Relaxed structures: Na2PS3

One point defect at a time was put into Na2PS3: Na vacancy (site 2 of 2); P interstitial. The perfect cell has 36 atoms. Its lattice was held, and the atoms relaxed.

Na2PS3 (C2/m), relaxed in PBEsol (VASP):
{"group": "C2/m", "cell": {"a": 6.719, "b": 11.113, "c": 7.506, "beta": 106.52}, "sites": [["Na", "4g", 0, 0.3383, 0], ["Na", "4h", 0, 0.1845, 0.5], ["P", "4i", 0.0536, 0, 0.1577], ["S", "4i", 0.2069, 0, 0.7556], ["S", "8j", 0.2227, 0.1526, 0.23]]}

A neutral Na vacancy (site 2 of 2) in Na2PS3 (C2/m), 36-atom cell, relaxed in PBEsol (VASP):
{"group": "C2", "cell": {"a": 14.6, "b": 11.113, "c": 11.409, "beta": 119.44}, "sites": [["Na", "2a", 0, 0.0111, 0], ["Na", "2a", 0, 0.3291, 0], ["Na", "2b", 0, 0.3471, 0.5], ["Na", "4c", 0.1512, 0.8568, 0.8106], ["Na", "4c", 0.1654, 0.8269, 0.3303], ["Na", "4c", 0.1679, 0.4809, 0.8349], ["Na", "4c", 0.1737, 0.5018, 0.3375], ["P", "4c", 0.0694, 0.6657, 0.9813], ["P", "4c", 0.0985, 0.1663, 0.3524], ["P", "4c", 0.2391, 0.1681, 0.3199], ["S", "4c", 0.0091, 0.6618, 0.7787], ["S", "4c", 0.018, 0.0174, 0.2571], ["S", "4c", 0.019, 0.3203, 0.2637], ["S", "4c", 0.1484, 0.8203, 0.0645], ["S", "4c", 0.1521, 0.5146, 0.0716], ["S", "4c", 0.1545, 0.1665, 0.553], ["S", "4c", 0.1738, 0.8141, 0.5858], ["S", "4c", 0.1832, 0.172, 0.1176], ["S", "4c", 0.1833, 0.5117, 0.5961]]}

A neutral P interstitial in Na2PS3 (C2/m), 36-atom cell, spin-polarized, relaxed in PBEsol (VASP):
{"group": "C2/m", "cell": {"a": 14.6, "b": 11.113, "c": 11.409, "beta": 119.44}, "sites": [["Na", "4g", 0, 0.1659, 0], ["Na", "4h", 0, 0.186, 0.5], ["Na", "8j", 0.1615, 0.3428, 0.3312], ["Na", "8j", 0.1693, 0.3155, 0.8379], ["P", "2d", 0, 0.5, 0.5], ["P", "4i", 0.0703, 0.5, 0.9828], ["P", "4i", 0.0936, 0, 0.3498], ["P", "4i", 0.2297, 0, 0.3094], ["S", "4i", 0.0216, 0.5, 0.7768], ["S", "4i", 0.1547, 0, 0.5525], ["S", "4i", 0.1738, 0, 0.1087], ["S", "8j", 0.014, 0.1532, 0.2621], ["S", "8j", 0.1518, 0.3476, 0.0763], ["S", "8j", 0.1822, 0.3522, 0.5961]]}
